NaAuSnSe2 (P2/c)

This crystal was derived from NaAuPbSe2 (P2/c) by replacing Pb by Sn.

r2SCAN: meta-GGA DFT (our DFT code), gave the structure
HSE06: hybrid DFT (VASP), at the r2SCAN geometry
PBEsol: plane-wave DFT (our DFT code), relaxed for itself
DSH+SOC: dielectric-dependent hybrid DFT (our DFT code), at the r2SCAN geometry

Computing times, on virtual CPUs of a shared Intel Xeon server
Method | k-points | One run
r2SCAN (our DFT code) | 3×5×3 | 89 s on 1 CPU
PBEsol (our DFT code) | 3×5×3 | 43 s on 1 CPU
revTPSS (VASP) | 3×5×3 | not given
OFR2 (VASP) | 3×5×3 | not given
HSE06 (VASP) | 2×3×2 | not given
DSH+SOC (our DFT code) | 2×3×2 | 4.6 min on 4 CPUs
One run is the wall time to compute the 10-atom cell from scratch, at fixed geometry with those k-points, plus any analysis of its bands, orbitals and charges, which differs between methods. One run of DSH+SOC (our DFT code) leaves out the run for its permittivity.

DSH is the doubly screened hybrid on PBE, with full exact exchange at short range, a share 1/ε∞ at long range, and a range that follows from the valence electrons' density. By the cell's electronic permittivity in r2SCAN, 1/ε∞ is 12.5%.

Property | Method and value
Band gap (eV) | r2SCAN gives 0.74, HSE06 gives 1.05, PBEsol gives 0.21, DSH+SOC gives 1.16
Formation energy (eV/atom) | r2SCAN gives −0.573, PBEsol gives −0.471
Volume per atom (Å³) | r2SCAN gives 27.48, PBEsol gives 26.26
Mean static permittivity | r2SCAN gives 20.2
Bulk modulus (GPa) | PBEsol gives 27
Harmonic-mean electron mass (m_e) | r2SCAN gives 0.331
Harmonic-mean hole mass (m_e) | r2SCAN gives 0.45
Mean electronic permittivity | r2SCAN gives 7.97
Shear modulus (GPa) | PBEsol gives 11

In r2SCAN the gap is indirect; the valence edge is mainly Se p and Sn s; the conduction edge is mainly Sn p.

At 0 K, r2SCAN finds no imaginary vibration at the zone centre, though the machine-learned potential MACE-MPA-0 finds a vibration that is very soft or unstable.

data_NaAuSnSe2
_symmetry_space_group_name_H-M 'P2/c'
_symmetry_Int_Tables_number 13
_cell_length_a 7.301
_cell_length_b 4.969
_cell_length_c 7.725
_cell_angle_alpha 90
_cell_angle_beta 101.25
_cell_angle_gamma 90
loop_
_atom_site_label
_atom_site_fract_x
_atom_site_fract_y
_atom_site_fract_z
Na1 0 0.5066 0.25
Se1 0.2848 0.738 0.0536
Au1 0 0 0
Sn1 0.5 0.1362 0.25

Sn has 4 Se at 2.78 to 3.13 Å.